Relaxed structures: C2H5NO2

In C2H5NO2 at 4 GPa, every N atom was replaced by P, As or Sb. Each began in the structure of C2H5NO2, and the atoms and the lattice relaxed at 4 GPa within its symmetry.

C2H5NO2 (P1), at 4 GPa, relaxed in rVV10 (Quantum ESPRESSO):
10
Lattice="3.6454 -0.0561 -0.1048 0.3472 4.3665 -0.0312 1.0698 1.8688 4.2684" pbc="T T T"
N 2.047 0.213 0.24
H 2.812 0.821 0.602
H 1.205 2.964 0.864
C 1.947 3.662 1.282
H 2.793 3.06 1.637
O 4.007 1.099 2.071
C 1.293 4.424 2.423
O 1.306 3.907 3.579
H 3.826 5.946 3.618
H 2.354 2.732 4.164

C2H5NO2 (P1), at 4 GPa, relaxed in optPBE-vdW (VASP):
10
Lattice="3.6728 -0.0511 -0.1011 0.3562 4.4092 -0.0383 1.0853 1.8811 4.2811" pbc="T T T"
N 2.061 0.219 0.246
H 2.817 0.824 0.609
H 1.231 3.011 0.853
C 1.968 3.702 1.278
H 2.815 3.106 1.627
O 4.05 1.102 2.091
C 1.314 4.459 2.424
O 1.325 3.929 3.576
H 3.867 6.011 3.637
H 2.385 2.741 4.185

C2H5NO2 (P1), at 4 GPa, relaxed in PBEsol+D3(BJ)-ATM+SOC (our DFT code):
10
Lattice="3.5917 -0.0351 -0.1318 0.3671 4.3746 -0.0489 1.0299 1.8622 4.1562" pbc="T T T"
N 2.016 0.228 0.22
H 2.777 0.829 0.6
H 1.188 2.985 0.785
C 1.932 3.681 1.212
H 2.769 3.064 1.567
O 3.952 1.118 2.01
C 1.278 4.417 2.35
H 3.418 1.602 3.506
O 1.256 3.879 3.487
H 2.282 2.75 4.034

C2H5NO2 (P1), at 4 GPa, relaxed in HSE06+D3(BJ) (our DFT code):
10
Lattice="3.672 -0.0333 -0.0813 0.3768 4.3526 -0.027 1.1154 1.8701 4.2144" pbc="T T T"
N 2.062 0.232 0.25
H 2.82 0.823 0.604
H 1.272 2.976 0.852
C 2.001 3.667 1.27
H 2.84 3.077 1.621
O 4.041 1.088 2.075
C 1.339 4.406 2.404
O 1.368 3.894 3.539
H 3.527 1.613 3.612
H 2.424 2.745 4.139

C2H5NO2 (P1), at 4 GPa, relaxed in LDA (SIESTA):
10
Lattice="3.4545 -0.0418 -0.1929 0.3458 4.3657 -0.0725 0.9116 1.8388 4.0651" pbc="T T T"
N 1.932 0.216 0.175
H 2.684 0.846 0.579
H 1.057 2.949 0.711
C 1.83 3.659 1.137
H 2.67 3.008 1.505
O 3.818 1.154 1.927
C 1.189 4.401 2.281
H 3.248 1.579 3.348
O 1.09 3.836 3.41
H 2.062 2.728 3.882

C2H5PO2 (P1), at 4 GPa, relaxed in rVV10 (Quantum ESPRESSO):
10
Lattice="3.8033 -0.3154 -0.3358 0.0543 4.8397 -0.2125 0.7142 1.8533 4.2433" pbc="T T T"
P 2.146 0.141 0.098
H 0.606 3.274 0.574
H 3.116 0.843 0.829
C 1.43 3.827 1.057
H 2.166 3.075 1.383
C 0.956 4.646 2.262
O 1.19 1.049 2.448
O 4.11 3.761 2.848
H 3.534 1.329 3.299
H 1.917 2.926 3.886

C2H5PO2 (P1), at 4 GPa, relaxed in optPBE-vdW (VASP):
10
Lattice="3.8596 -0.3271 -0.3252 0.0434 4.8819 -0.2096 0.7323 1.8702 4.2426" pbc="T T T"
P 2.177 0.135 0.11
H 0.628 3.31 0.578
H 3.154 0.822 0.83
C 1.447 3.861 1.062
H 2.185 3.117 1.39
C 0.965 4.686 2.263
O 1.226 1.045 2.444
O 4.156 3.797 2.852
H 3.562 1.342 3.308
H 1.977 2.937 3.903

C2H5PO2 (P1), at 4 GPa, relaxed in PBEsol+D3(BJ)-ATM+SOC (our DFT code):
10
Lattice="3.6641 -0.3005 -0.3207 0.0686 4.8191 -0.2156 0.7073 1.8429 4.1966" pbc="T T T"
P 2.074 0.149 0.09
H 0.546 3.282 0.554
H 3.024 0.858 0.848
C 1.383 3.821 1.037
H 2.103 3.044 1.346
C 0.947 4.621 2.247
O 1.148 1.04 2.435
O 4.009 3.752 2.869
H 3.495 1.33 3.25
H 1.819 2.919 3.835

C2H5PO2 (P1), at 4 GPa, relaxed in r2SCAN+D3(BJ) (our DFT code):
10
Lattice="3.7947 -0.3073 -0.3302 0.0614 4.798 -0.2051 0.7185 1.8431 4.2038" pbc="T T T"
P 2.145 0.14 0.103
H 0.614 3.255 0.565
H 3.111 0.827 0.828
C 1.43 3.797 1.046
H 2.153 3.051 1.377
C 0.96 4.613 2.245
O 1.284 5.83 2.236
O 4.077 3.75 2.803
H 3.527 1.331 3.27
H 1.938 2.915 3.862

C2H5PO2 (P1), at 4 GPa, relaxed in HSE06+D3(BJ) (our DFT code):
10
Lattice="3.8001 -0.3354 -0.3166 0.0268 4.8273 -0.2122 0.7189 1.8421 4.1815" pbc="T T T"
P 2.148 0.131 0.107
H 0.588 3.277 0.556
H 3.116 0.813 0.831
C 1.404 3.816 1.039
H 2.125 3.067 1.363
C 0.937 4.624 2.235
O 1.232 5.843 2.21
O 4.094 3.729 2.821
H 3.527 1.311 3.256
H 1.938 2.899 3.837

C2H5PO2 (P1), at 4 GPa, relaxed in LDA (SIESTA):
10
Lattice="3.5591 -0.2799 -0.3206 0.0866 4.7674 -0.2418 0.6948 1.8031 4.2018" pbc="T T T"
P 2.023 0.161 0.08
H 0.503 3.217 0.521
H 2.947 0.904 0.877
C 1.364 3.772 1.012
H 2.092 2.97 1.33
C 0.933 4.561 2.232
O 1.061 1.054 2.444
O 3.939 3.698 2.891
H 3.494 1.304 3.228
H 1.712 2.889 3.831

C2H5AsO2 (P1), at 4 GPa, relaxed in rVV10 (Quantum ESPRESSO):
10
Lattice="4.3784 -0.2648 -0.4508 0.1652 4.6034 -0.2273 0.7512 1.7535 4.3484" pbc="T T T"
As 2.593 0.127 0.065
H 1.003 2.988 0.588
H 3.183 1.11 1.088
C 1.693 3.647 1.134
H 2.422 2.986 1.625
C 0.923 4.348 2.205
O 4.423 3.531 2.421
O 1.254 5.633 2.398
H 4.82 1.149 2.855
H 2.234 2.856 4.018

C2H5AsO2 (P1), at 4 GPa, relaxed in optPBE-vdW (VASP):
10
Lattice="4.4049 -0.2664 -0.431 0.1668 4.6632 -0.2295 0.7812 1.7757 4.3971" pbc="T T T"
As 2.603 0.12 0.082
H 1.023 3.048 0.62
H 3.199 1.1 1.097
C 1.716 3.706 1.159
H 2.443 3.048 1.65
C 0.947 4.41 2.232
O 1.271 5.702 2.414
O 4.48 3.593 2.478
H 4.874 1.157 2.888
H 2.271 2.866 4.099

C2H5AsO2 (P1), at 4 GPa, relaxed in PBEsol+D3(BJ)-ATM+SOC (our DFT code):
10
Lattice="4.3364 -0.2355 -0.4593 0.1935 4.5969 -0.2358 0.728 1.7396 4.1692" pbc="T T T"
As 2.56 0.136 0.036
H 1.043 2.967 0.516
H 3.121 1.108 1.061
C 1.717 3.649 1.054
H 2.45 3.004 1.566
C 0.935 4.351 2.101
O 4.426 3.555 2.332
O 1.027 1.037 2.486
H 4.719 1.183 2.713
H 2.179 2.826 3.804

C2H5AsO2 (P1), at 4 GPa, relaxed in r2SCAN+D3(BJ) (our DFT code):
10
Lattice="4.4683 -0.2897 -0.4718 0.1406 4.5933 -0.2498 0.718 1.718 4.1957" pbc="T T T"
As 2.64 0.102 0.069
H 1.042 2.967 0.509
H 3.194 1.068 1.08
C 1.703 3.633 1.059
H 2.406 2.987 1.582
C 0.891 4.328 2.091
O 4.501 3.474 2.275
O 1.029 1.018 2.505
H 4.858 1.102 2.695
H 2.283 2.769 3.828

C2H5AsO2 (P1), at 4 GPa, relaxed in HSE06+D3(BJ) (our DFT code):
10
Lattice="4.545 -0.3278 -0.4616 0.1004 4.6049 -0.2805 0.716 1.6832 4.1194" pbc="T T T"
As 2.677 0.086 0.068
H 1.082 2.926 0.469
C 1.71 3.622 1.018
H 3.227 1.052 1.082
H 2.423 3.011 1.567
C 0.857 4.31 2.017
O 4.541 3.41 2.19
O 1.109 5.59 2.177
H 4.903 1.029 2.64
H 2.315 2.711 3.744

C2H5AsO2 (P1), at 4 GPa, relaxed in LDA (SIESTA):
10
Lattice="4.2294 -0.1991 -0.4821 0.2285 4.5968 -0.2399 0.6933 1.7386 4.0887" pbc="T T T"
As 2.491 0.15 -0.011
H 1.008 2.938 0.478
H 3.053 1.134 1.022
C 1.712 3.642 1.005
H 2.468 2.99 1.532
C 0.951 4.366 2.064
O 4.379 3.599 2.342
O 0.97 1.066 2.398
H 4.556 1.258 2.633
H 2.05 2.835 3.689

C2H5SbO2 (P1), at 4 GPa, relaxed in rVV10 (Quantum ESPRESSO):
10
Lattice="4.5897 -0.362 -0.5944 -0.0272 4.3478 -0.0822 0.4422 1.7664 4.9184" pbc="T T T"
Sb 2.542 0.532 0.031
H 3.85 1.063 1.039
H 1.091 2.765 1.011
C 1.742 3.509 1.492
H 2.621 2.99 1.9
C 1.032 4.162 2.617
O 4.748 3.044 2.715
O 1.194 5.342 2.949
H 0.341 2.429 3.122
H 3.929 5.345 4.256

C2H5SbO2 (P1), at 4 GPa, relaxed in optPBE-vdW (VASP):
10
Lattice="4.6708 -0.369 -0.5951 -0.0299 4.3973 -0.0781 0.4486 1.7911 4.9186" pbc="T T T"
Sb 2.588 0.532 0.037
H 1.111 2.821 0.998
H 3.885 1.044 1.072
C 1.769 3.551 1.485
H 2.636 3.02 1.894
C 1.061 4.209 2.611
O 4.864 3.08 2.719
O 1.218 5.39 2.94
H 0.362 2.484 3.123
H 3.984 5.416 4.274

C2H5SbO2 (P1), at 4 GPa, relaxed in PBEsol+D3(BJ)-ATM+SOC (our DFT code):
10
Lattice="4.5989 -0.3352 -0.5938 -0.0073 4.2596 -0.0703 0.4326 1.7432 4.7668" pbc="T T T"
Sb 2.55 0.54 0.007
H 3.844 1.071 1.008
H 1.132 2.698 0.951
C 1.762 3.457 1.442
H 2.635 2.943 1.878
C 1.022 4.096 2.539
O 4.767 3.009 2.62
O 1.166 5.279 2.855
H 0.384 2.363 3.052
H 3.93 5.243 4.1

C2H5SbO2 (P1), at 4 GPa, relaxed in LDA (SIESTA):
10
Lattice="4.5461 -0.3203 -0.5941 0.0006 4.1996 -0.0835 0.4276 1.7044 4.7488" pbc="T T T"
Sb 2.512 0.538 -0.012
H 1.121 2.615 0.945
H 3.829 1.097 0.967
C 1.755 3.409 1.43
H 2.65 2.903 1.894
C 0.989 4.047 2.523
O 4.691 2.973 2.608
O 1.126 1.05 2.913
H 0.397 2.281 3.061
H 3.901 5.131 4.041
